Relaxed structures: In3NPAs

In In3NPAs, one As atom in 9 was replaced by Si, Ge or Te. All runs used one cell of 54 atoms, in which the atoms and the lattice relaxed.

In3NPAs (P3m1), relaxed in r2SCAN+D3(BJ)-ATM:
{"group": "P3m1", "cell": {"a": 3.985, "c": 9.924}, "sites": [["As", "1a", 0, 0, 0.2326], ["In", "1a", 0, 0, 0.9673], ["In", "1b", "1/3", "2/3", 0.6955], ["In", "1c", "2/3", "1/3", 0.3437], ["N", "1b", "1/3", "2/3", 0.9137], ["P", "1c", "2/3", "1/3", 0.5973]]}

Si substituting for As in In3NPAs (P3m1), 1 in 9, relaxed in PBEsol:
{"group": "R3m", "cell": {"a": 11.891, "c": 29.945}, "sites": [["As", "3a", 0, 0, 0.2563], ["As", "3a", 0, 0, 0.5896], ["As", "18c", 0.0007, 0.3355, 0.5894], ["In", "3a", 0, 0, 0.0096], ["In", "3a", 0, 0, 0.3448], ["In", "3a", 0, 0, 0.678], ["In", "9b", 0.1078, 0.2157, 0.8843], ["In", "9b", 0.1105, 0.5553, 0.2187], ["In", "9b", 0.1109, 0.2218, 0.218], ["In", "9b", 0.2217, 0.1108, 0.4347], ["In", "9b", 0.2219, 0.111, 0.1011], ["In", "9b", 0.2222, 0.1111, 0.7678], ["In", "18c", 0.0001, 0.334, 0.3446], ["N", "9b", 0.2214, 0.4428, 0.6958], ["N", "9b", 0.2222, 0.4444, 0.3621], ["N", "9b", 0.2222, 0.4444, 0.029], ["P", "9b", 0.1106, 0.5553, 0.4674], ["P", "9b", 0.1107, 0.5554, 0.1346], ["P", "9b", 0.111, 0.5555, 0.801], ["Si", "3a", 0, 0, 0.9239]]}

Si substituting for As in In3NPAs (P3m1), 1 in 9, relaxed in r2SCAN+D3(BJ)-ATM:
{"group": "R3m", "cell": {"a": 11.913, "c": 29.907}, "sites": [["As", "3a", 0, 0, 0.2561], ["As", "3a", 0, 0, 0.5894], ["As", "18c", 0.0003, 0.3349, 0.5893], ["In", "3a", 0, 0, 0.0093], ["In", "3a", 0, 0, 0.3445], ["In", "3a", 0, 0, 0.6777], ["In", "9b", 0.1081, 0.2162, 0.8848], ["In", "9b", 0.1106, 0.5553, 0.2188], ["In", "9b", 0.1108, 0.2216, 0.2182], ["In", "9b", 0.2217, 0.1109, 0.4348], ["In", "9b", 0.222, 0.111, 0.768], ["In", "9b", 0.2221, 0.111, 0.1012], ["In", "18c", 0.0003, 0.3341, 0.3444], ["N", "9b", 0.2212, 0.4424, 0.6958], ["N", "9b", 0.2222, 0.1111, 0.6955], ["N", "9b", 0.2222, 0.1111, 0.3623], ["P", "9b", 0.1106, 0.5553, 0.4676], ["P", "9b", 0.1108, 0.5554, 0.1346], ["P", "9b", 0.1111, 0.5555, 0.8009], ["Si", "3a", 0, 0, 0.9237]]}

Ge substituting for As in In3NPAs (P3m1), 1 in 9, relaxed in PBEsol:
{"group": "R3m", "cell": {"a": 11.895, "c": 29.982}, "sites": [["As", "3a", 0, 0, 0.2564], ["As", "3a", 0, 0, 0.5895], ["As", "18c", 0.0011, 0.3322, 0.9228], ["Ge", "3a", 0, 0, 0.9246], ["In", "3a", 0, 0, 0.0109], ["In", "3a", 0, 0, 0.3448], ["In", "3a", 0, 0, 0.6778], ["In", "9b", 0.1091, 0.2182, 0.8836], ["In", "9b", 0.1107, 0.5554, 0.2186], ["In", "9b", 0.1109, 0.2218, 0.2182], ["In", "9b", 0.2217, 0.1109, 0.1013], ["In", "9b", 0.2218, 0.1109, 0.4347], ["In", "9b", 0.222, 0.4439, 0.4342], ["In", "18c", 0.0007, 0.3335, 0.678], ["N", "9b", 0.2215, 0.443, 0.696], ["N", "9b", 0.2221, 0.4442, 0.3619], ["N", "9b", 0.2222, 0.4443, 0.0291], ["P", "9b", 0.1108, 0.5554, 0.1346], ["P", "9b", 0.1109, 0.5555, 0.8012], ["P", "9b", 0.111, 0.5555, 0.467]]}

Ge substituting for As in In3NPAs (P3m1), 1 in 9, relaxed in r2SCAN+D3(BJ)-ATM:
{"group": "R3m", "cell": {"a": 11.916, "c": 29.94}, "sites": [["As", "3a", 0, 0, 0.2562], ["As", "3a", 0, 0, 0.5894], ["As", "18c", 0.0007, 0.3349, 0.5893], ["Ge", "3a", 0, 0, 0.9242], ["In", "3a", 0, 0, 0.0105], ["In", "3a", 0, 0, 0.3445], ["In", "3a", 0, 0, 0.6776], ["In", "9b", 0.1093, 0.2186, 0.8841], ["In", "9b", 0.1108, 0.5554, 0.2188], ["In", "9b", 0.1108, 0.2217, 0.2184], ["In", "9b", 0.2219, 0.1109, 0.4348], ["In", "9b", 0.2219, 0.111, 0.1013], ["In", "9b", 0.2221, 0.4441, 0.4344], ["In", "18c", 0, 0.334, 0.3445], ["N", "9b", 0.2213, 0.4426, 0.696], ["N", "9b", 0.2222, 0.4443, 0.362], ["N", "9b", 0.2222, 0.4443, 0.029], ["P", "9b", 0.1109, 0.5554, 0.4672], ["P", "9b", 0.1109, 0.5554, 0.1346], ["P", "9b", 0.111, 0.5555, 0.8011]]}

Te substituting for As in In3NPAs (P3m1), 1 in 9, relaxed in PBEsol:
{"group": "R3m", "cell": {"a": 11.989, "c": 29.88}, "sites": [["As", "3a", 0, 0, 0.2561], ["As", "3a", 0, 0, 0.589], ["As", "18c", 0.0008, 0.3315, 0.5894], ["In", "3a", 0, 0, 0.0168], ["In", "3a", 0, 0, 0.3446], ["In", "3a", 0, 0, 0.6776], ["In", "9b", 0.0917, 0.5459, 0.5491], ["In", "9b", 0.1105, 0.2209, 0.5513], ["In", "9b", 0.1106, 0.5553, 0.8864], ["In", "9b", 0.221, 0.4421, 0.4341], ["In", "9b", 0.2213, 0.1106, 0.1021], ["In", "9b", 0.2217, 0.4435, 0.1015], ["In", "18c", 0.0014, 0.3334, 0.0115], ["N", "9b", 0.2206, 0.1103, 0.0295], ["N", "9b", 0.2218, 0.4437, 0.3617], ["N", "9b", 0.222, 0.4441, 0.029], ["P", "9b", 0.1107, 0.2214, 0.7992], ["P", "9b", 0.1107, 0.2214, 0.4672], ["P", "9b", 0.1109, 0.5554, 0.8017], ["Te", "3a", 0, 0, 0.9216]]}

Te substituting for As in In3NPAs (P3m1), 1 in 9, relaxed in r2SCAN+D3(BJ)-ATM:
{"group": "R3m", "cell": {"a": 12.01, "c": 29.835}, "sites": [["As", "3a", 0, 0, 0.256], ["As", "3a", 0, 0, 0.5888], ["As", "18c", 0.0007, 0.3316, 0.5893], ["In", "3a", 0, 0, 0.0166], ["In", "3a", 0, 0, 0.3443], ["In", "3a", 0, 0, 0.6772], ["In", "9b", 0.0916, 0.5458, 0.5492], ["In", "9b", 0.1105, 0.221, 0.5518], ["In", "9b", 0.1107, 0.5554, 0.8867], ["In", "9b", 0.221, 0.442, 0.4341], ["In", "9b", 0.2213, 0.1106, 0.1022], ["In", "9b", 0.2218, 0.4436, 0.1017], ["In", "18c", 0.0015, 0.3335, 0.0112], ["N", "9b", 0.2204, 0.1102, 0.0295], ["N", "9b", 0.2218, 0.4435, 0.3617], ["N", "9b", 0.222, 0.444, 0.029], ["P", "9b", 0.1107, 0.2214, 0.7991], ["P", "9b", 0.1108, 0.2215, 0.4673], ["P", "9b", 0.1109, 0.5554, 0.8018], ["Te", "3a", 0, 0, 0.9215]]}
